Computed properties of ZrNb7N8 (C2/m)

The starting structure is that of NbN (Fm-3m), with 1/8 of the Nb replaced by Zr in one ordered arrangement.

The geometry is from PBE (VASP, 520 eV cutoff) under symmetry constraints. Values from the machine-learned potential PET-OMAD-S follow a separate relaxation.

Computing times, on virtual CPUs of a shared server
Method | k-points | One run
PBE (VASP) | 11×6×11 | 3.4 min on 16 CPUs
r2SCAN (VASP) | 11×6×11 | 8 min on 16 CPUs
PET-OMAD-S | n/a | under 1 s on 1 CPU
One run is the wall time to compute the 16-atom cell from scratch, at fixed geometry with those k-points, plus any analysis of its bands, orbitals and charges, which differs between methods.

The density of states is a broadened average over interpolated bands, and can be 20% or more from the value at the Fermi level itself. The k-mesh alone can make changes of about 3% in the density of states, so its trend here is hardly resolved.

The crystal is monoclinic (C2/m). Its primitive cell in POSCAR format:
ZrNb7N8
1.0
0 0 3.1147
-5.4651 -0.002 0
1.1473 -10.3074 -1.5573
N Zr Nb
8 1 7
Direct
0.4336 0.3081 0.8673
0.0604 0.1964 0.1208
0.6939 0.0553 0.3878
0.3061 0.9447 0.6122
0.9396 0.8036 0.8792
0.5664 0.6919 0.1327
0.1816 0.5758 0.3633
0.8184 0.4242 0.6367
0 0.5 0
0.5 0 0
0.1242 0.9054 0.2483
0.7503 0.722 0.5007
0.3725 0.6455 0.7449
0.6275 0.3545 0.2551
0.2497 0.278 0.4993
0.8758 0.0946 0.7517

At 0 K, PET-OMAD-S finds it unstable, with imaginary vibration in a supercell of 64 atoms (down to 158i cm⁻¹).

Property | Method and value
Formation energy (eV/atom) | PBE gives −1.123, PET-OMAD-S gives −1.309
Volume per atom (Å³) | PBE gives 10.97, PET-OMAD-S gives 10.67
Bulk modulus (GPa) | PET-OMAD-S gives 290
Density of states within 0.4 eV of E_F (states/eV per atom) | PBE gives 0.38

It has no band gap in PBE, and the states at the Fermi level are mainly Nb d.